Relaxed structures: Hf2SnS2Se4

In Hf2SnS2Se4, every Hf atom was replaced by Ti, Ge, Zr or Nb. Each began in the structure of Hf2SnS2Se4, and the atoms and the lattice relaxed within its symmetry.

Hf2SnS2Se4 (P3m1), relaxed in rev-vdW-DF2 (CP2K):
{"group": "P3m1", "cell": {"a": 3.742, "c": 18.126}, "sites": [["Hf", "1a", 0, 0, 0.3382], ["Hf", "1a", 0, 0, 0.6615], ["S", "1b", "1/3", "2/3", 0.0902], ["S", "1b", "1/3", "2/3", 0.4133], ["Se", "1b", "1/3", "2/3", 0.7487], ["Se", "1c", "2/3", "1/3", 0.2498], ["Se", "1c", "2/3", "1/3", 0.5745], ["Se", "1c", "2/3", "1/3", 0.9164], ["Sn", "1a", 0, 0, 0.0074]]}

Ti2SnS2Se4 (P3m1), relaxed in rVV10 (our DFT code):
{"group": "P3m1", "cell": {"a": 3.651, "c": 18.018}, "sites": [["S", "1b", "1/3", "2/3", 0.0917], ["S", "1b", "1/3", "2/3", 0.4126], ["Se", "1b", "1/3", "2/3", 0.7446], ["Se", "1c", "2/3", "1/3", 0.2542], ["Se", "1c", "2/3", "1/3", 0.5755], ["Se", "1c", "2/3", "1/3", 0.9129], ["Sn", "1a", 0, 0, 0.0068], ["Ti", "1a", 0, 0, 0.3418], ["Ti", "1a", 0, 0, 0.6599]]}

Ti2SnS2Se4 (P3m1), relaxed in r2SCAN+D3(BJ)-ATM (our DFT code):
{"group": "P3m1", "cell": {"a": 3.599, "c": 18.193}, "sites": [["S", "1b", "1/3", "2/3", 0.0879], ["S", "1b", "1/3", "2/3", 0.4123], ["Se", "1b", "1/3", "2/3", 0.742], ["Se", "1c", "2/3", "1/3", 0.2574], ["Se", "1c", "2/3", "1/3", 0.5772], ["Se", "1c", "2/3", "1/3", 0.9157], ["Sn", "1a", 0, 0, 0.006], ["Ti", "1a", 0, 0, 0.3421], ["Ti", "1a", 0, 0, 0.6595]]}

Ti2SnS2Se4 (P3m1), relaxed in HSE06+D3(BJ) (our DFT code):
{"group": "P3m1", "cell": {"a": 3.545, "c": 17.365}, "sites": [["S", "1b", "1/3", "2/3", 0.0916], ["S", "1b", "1/3", "2/3", 0.4157], ["Se", "1b", "1/3", "2/3", 0.7462], ["Se", "1c", "2/3", "1/3", 0.2534], ["Se", "1c", "2/3", "1/3", 0.574], ["Se", "1c", "2/3", "1/3", 0.9115], ["Sn", "1a", 0, 0, 0.006], ["Ti", "1a", 0, 0, 0.3416], ["Ti", "1a", 0, 0, 0.66]]}

Ti2SnS2Se4 (P3m1), relaxed in rev-vdW-DF2 (CP2K):
{"group": "P3m1", "cell": {"a": 3.619, "c": 17.974}, "sites": [["S", "1b", "1/3", "2/3", 0.0931], ["S", "1b", "1/3", "2/3", 0.4125], ["Se", "1b", "1/3", "2/3", 0.7436], ["Se", "1c", "2/3", "1/3", 0.2545], ["Se", "1c", "2/3", "1/3", 0.5746], ["Se", "1c", "2/3", "1/3", 0.9134], ["Sn", "1a", 0, 0, 0.0075], ["Ti", "1a", 0, 0, 0.3417], ["Ti", "1a", 0, 0, 0.659]]}

Ge2SnS2Se4 (P3m1), relaxed in rVV10 (our DFT code):
{"group": "P3m1", "cell": {"a": 3.721, "c": 17.723}, "sites": [["Ge", "1a", 0, 0, 0.3418], ["Ge", "1a", 0, 0, 0.6564], ["S", "1b", "1/3", "2/3", 0.0922], ["S", "1b", "1/3", "2/3", 0.4197], ["Se", "1b", "1/3", "2/3", 0.7429], ["Se", "1c", "2/3", "1/3", 0.2568], ["Se", "1c", "2/3", "1/3", 0.5704], ["Se", "1c", "2/3", "1/3", 0.9127], ["Sn", "1a", 0, 0, 0.007]]}

Ge2SnS2Se4 (P3m1), relaxed in r2SCAN+D3(BJ)-ATM (our DFT code):
{"group": "P3m1", "cell": {"a": 3.619, "c": 18.376}, "sites": [["Ge", "1a", 0, 0, 0.3393], ["Ge", "1a", 0, 0, 0.6596], ["S", "1b", "1/3", "2/3", 0.087], ["S", "1b", "1/3", "2/3", 0.4123], ["Se", "1b", "1/3", "2/3", 0.7405], ["Se", "1c", "2/3", "1/3", 0.2592], ["Se", "1c", "2/3", "1/3", 0.5791], ["Se", "1c", "2/3", "1/3", 0.9171], ["Sn", "1a", 0, 0, 0.0061]]}

Ge2SnS2Se4 (P3m1), relaxed in HSE06+D3(BJ) (our DFT code):
{"group": "P3m1", "cell": {"a": 3.575, "c": 17.556}, "sites": [["Ge", "1a", 0, 0, 0.3393], ["Ge", "1a", 0, 0, 0.6601], ["S", "1b", "1/3", "2/3", 0.0901], ["S", "1b", "1/3", "2/3", 0.4147], ["Se", "1b", "1/3", "2/3", 0.744], ["Se", "1c", "2/3", "1/3", 0.2563], ["Se", "1c", "2/3", "1/3", 0.5767], ["Se", "1c", "2/3", "1/3", 0.913], ["Sn", "1a", 0, 0, 0.0059]]}

Ge2SnS2Se4 (P3m1), relaxed in rev-vdW-DF2 (CP2K):
{"group": "P3m1", "cell": {"a": 3.704, "c": 17.613}, "sites": [["Ge", "1a", 0, 0, 0.3433], ["Ge", "1a", 0, 0, 0.6539], ["S", "1b", "1/3", "2/3", 0.0939], ["S", "1b", "1/3", "2/3", 0.4215], ["Se", "1b", "1/3", "2/3", 0.7404], ["Se", "1c", "2/3", "1/3", 0.2581], ["Se", "1c", "2/3", "1/3", 0.5679], ["Se", "1c", "2/3", "1/3", 0.9132], ["Sn", "1a", 0, 0, 0.0078]]}

Zr2SnS2Se4 (P3m1), relaxed in r2SCAN+D3(BJ) (our DFT code):
{"group": "P3m1", "cell": {"a": 3.752, "c": 18.24}, "sites": [["S", "1b", "1/3", "2/3", 0.0853], ["S", "1b", "1/3", "2/3", 0.4122], ["Se", "1b", "1/3", "2/3", 0.7505], ["Se", "1c", "2/3", "1/3", 0.2487], ["Se", "1c", "2/3", "1/3", 0.5771], ["Se", "1c", "2/3", "1/3", 0.9192], ["Sn", "1a", 0, 0, 0.0064], ["Zr", "1a", 0, 0, 0.3367], ["Zr", "1a", 0, 0, 0.6637]]}

Zr2SnS2Se4 (P3m1), relaxed in rVV10 (our DFT code):
{"group": "P3m1", "cell": {"a": 3.805, "c": 18.155}, "sites": [["S", "1b", "1/3", "2/3", 0.0887], ["S", "1b", "1/3", "2/3", 0.4127], ["Se", "1b", "1/3", "2/3", 0.7523], ["Se", "1c", "2/3", "1/3", 0.2466], ["Se", "1c", "2/3", "1/3", 0.5755], ["Se", "1c", "2/3", "1/3", 0.9168], ["Sn", "1a", 0, 0, 0.0071], ["Zr", "1a", 0, 0, 0.3367], ["Zr", "1a", 0, 0, 0.6637]]}

Zr2SnS2Se4 (P3m1), relaxed in r2SCAN+D3(BJ)-ATM (our DFT code):
{"group": "P3m1", "cell": {"a": 3.757, "c": 18.37}, "sites": [["S", "1b", "1/3", "2/3", 0.0847], ["S", "1b", "1/3", "2/3", 0.4117], ["Se", "1b", "1/3", "2/3", 0.7498], ["Se", "1c", "2/3", "1/3", 0.2494], ["Se", "1c", "2/3", "1/3", 0.5777], ["Se", "1c", "2/3", "1/3", 0.9198], ["Sn", "1a", 0, 0, 0.0064], ["Zr", "1a", 0, 0, 0.3368], ["Zr", "1a", 0, 0, 0.6636]]}

Zr2SnS2Se4 (P3m1), relaxed in HSE06+D3(BJ) (our DFT code):
{"group": "P3m1", "cell": {"a": 3.699, "c": 17.554}, "sites": [["S", "1b", "1/3", "2/3", 0.0878], ["S", "1b", "1/3", "2/3", 0.4156], ["Se", "1b", "1/3", "2/3", 0.7546], ["Se", "1c", "2/3", "1/3", 0.2451], ["Se", "1c", "2/3", "1/3", 0.5738], ["Se", "1c", "2/3", "1/3", 0.9161], ["Sn", "1a", 0, 0, 0.0063], ["Zr", "1a", 0, 0, 0.3367], ["Zr", "1a", 0, 0, 0.664]]}

Zr2SnS2Se4 (P3m1), relaxed in rev-vdW-DF2 (CP2K):
{"group": "P3m1", "cell": {"a": 3.77, "c": 18.144}, "sites": [["S", "1b", "1/3", "2/3", 0.0898], ["S", "1b", "1/3", "2/3", 0.4126], ["Se", "1b", "1/3", "2/3", 0.7511], ["Se", "1c", "2/3", "1/3", 0.2474], ["Se", "1c", "2/3", "1/3", 0.575], ["Se", "1c", "2/3", "1/3", 0.9169], ["Sn", "1a", 0, 0, 0.0075], ["Zr", "1a", 0, 0, 0.337], ["Zr", "1a", 0, 0, 0.6629]]}

Nb2SnS2Se4 (P3m1), relaxed in rVV10 (our DFT code):
{"group": "P3m1", "cell": {"a": 3.624, "c": 18.284}, "sites": [["Nb", "1a", 0, 0, 0.3384], ["Nb", "1a", 0, 0, 0.662], ["S", "1b", "1/3", "2/3", 0.091], ["S", "1b", "1/3", "2/3", 0.4168], ["Se", "1b", "1/3", "2/3", 0.7515], ["Se", "1c", "2/3", "1/3", 0.2478], ["Se", "1c", "2/3", "1/3", 0.5725], ["Se", "1c", "2/3", "1/3", 0.9135], ["Sn", "1a", 0, 0, 0.0066]]}

Nb2SnS2Se4 (P3m1), relaxed in r2SCAN+D3(BJ)-ATM (our DFT code):
{"group": "P3m1", "cell": {"a": 3.57, "c": 18.447}, "sites": [["Nb", "1a", 0, 0, 0.3392], ["Nb", "1a", 0, 0, 0.6614], ["S", "1b", "1/3", "2/3", 0.0873], ["S", "1b", "1/3", "2/3", 0.4163], ["Se", "1b", "1/3", "2/3", 0.7486], ["Se", "1c", "2/3", "1/3", 0.2511], ["Se", "1c", "2/3", "1/3", 0.5742], ["Se", "1c", "2/3", "1/3", 0.9162], ["Sn", "1a", 0, 0, 0.0058]]}

Nb2SnS2Se4 (P3m1), relaxed in HSE06+D3(BJ) (our DFT code):
{"group": "P3m1", "cell": {"a": 3.493, "c": 17.595}, "sites": [["Nb", "1a", 0, 0, 0.339], ["Nb", "1a", 0, 0, 0.6618], ["S", "1b", "1/3", "2/3", 0.0914], ["S", "1b", "1/3", "2/3", 0.4208], ["Se", "1b", "1/3", "2/3", 0.7538], ["Se", "1c", "2/3", "1/3", 0.2462], ["Se", "1c", "2/3", "1/3", 0.5698], ["Se", "1c", "2/3", "1/3", 0.9113], ["Sn", "1a", 0, 0, 0.0057]]}

Nb2SnS2Se4 (P3m1), relaxed in rev-vdW-DF2 (CP2K):
{"group": "P3m1", "cell": {"a": 3.592, "c": 18.176}, "sites": [["Nb", "1a", 0, 0, 0.3388], ["Nb", "1a", 0, 0, 0.6608], ["S", "1b", "1/3", "2/3", 0.0925], ["S", "1b", "1/3", "2/3", 0.4171], ["Se", "1b", "1/3", "2/3", 0.7503], ["Se", "1c", "2/3", "1/3", 0.2483], ["Se", "1c", "2/3", "1/3", 0.5714], ["Se", "1c", "2/3", "1/3", 0.9136], ["Sn", "1a", 0, 0, 0.0072]]}

Ti2SnS2Se4 (P3m1), held on the lattice of Hf2SnS2Se4, relaxed in r2SCAN+D3(BJ) (our DFT code):
{"group": "P3m1", "cell": {"a": 3.729, "c": 18.348}, "sites": [["S", "1b", "1/3", "2/3", 0.0853], ["S", "1b", "1/3", "2/3", 0.4087], ["Se", "1b", "1/3", "2/3", 0.7382], ["Se", "1c", "2/3", "1/3", 0.2607], ["Se", "1c", "2/3", "1/3", 0.5804], ["Se", "1c", "2/3", "1/3", 0.9187], ["Sn", "1a", 0, 0, 0.0062], ["Ti", "1a", 0, 0, 0.3425], ["Ti", "1a", 0, 0, 0.6592]]}

Ti2SnS2Se4 (P3m1), held on the lattice of Hf2SnS2Se4, relaxed in rVV10 (our DFT code):
{"group": "P3m1", "cell": {"a": 3.786, "c": 18.24}, "sites": [["S", "1b", "1/3", "2/3", 0.0889], ["S", "1b", "1/3", "2/3", 0.408], ["Se", "1b", "1/3", "2/3", 0.7411], ["Se", "1c", "2/3", "1/3", 0.2574], ["Se", "1c", "2/3", "1/3", 0.5795], ["Se", "1c", "2/3", "1/3", 0.9162], ["Sn", "1a", 0, 0, 0.007], ["Ti", "1a", 0, 0, 0.3418], ["Ti", "1a", 0, 0, 0.6602]]}

Ti2SnS2Se4 (P3m1), held on the lattice of Hf2SnS2Se4, relaxed in r2SCAN+D3(BJ)-ATM (our DFT code):
{"group": "P3m1", "cell": {"a": 3.733, "c": 18.482}, "sites": [["S", "1b", "1/3", "2/3", 0.0844], ["S", "1b", "1/3", "2/3", 0.4084], ["Se", "1b", "1/3", "2/3", 0.7376], ["Se", "1c", "2/3", "1/3", 0.2617], ["Se", "1c", "2/3", "1/3", 0.581], ["Se", "1c", "2/3", "1/3", 0.9191], ["Sn", "1a", 0, 0, 0.0059], ["Ti", "1a", 0, 0, 0.3428], ["Ti", "1a", 0, 0, 0.6592]]}

Ti2SnS2Se4 (P3m1), held on the lattice of Hf2SnS2Se4, relaxed in HSE06+D3(BJ) (our DFT code):
{"group": "P3m1", "cell": {"a": 3.688, "c": 17.664}, "sites": [["S", "1b", "1/3", "2/3", 0.0874], ["S", "1b", "1/3", "2/3", 0.4113], ["Se", "1b", "1/3", "2/3", 0.7421], ["Se", "1c", "2/3", "1/3", 0.2577], ["Se", "1c", "2/3", "1/3", 0.5782], ["Se", "1c", "2/3", "1/3", 0.9153], ["Sn", "1a", 0, 0, 0.0057], ["Ti", "1a", 0, 0, 0.3422], ["Ti", "1a", 0, 0, 0.66]]}

Ti2SnS2Se4 (P3m1), held on the lattice of Hf2SnS2Se4, relaxed in rev-vdW-DF2 (CP2K):
{"group": "P3m1", "cell": {"a": 3.744, "c": 18.128}, "sites": [["S", "1b", "1/3", "2/3", 0.0914], ["S", "1b", "1/3", "2/3", 0.4082], ["Se", "1b", "1/3", "2/3", 0.7403], ["Se", "1c", "2/3", "1/3", 0.2569], ["Se", "1c", "2/3", "1/3", 0.5778], ["Se", "1c", "2/3", "1/3", 0.9169], ["Sn", "1a", 0, 0, 0.0083], ["Ti", "1a", 0, 0, 0.3414], ["Ti", "1a", 0, 0, 0.6589]]}
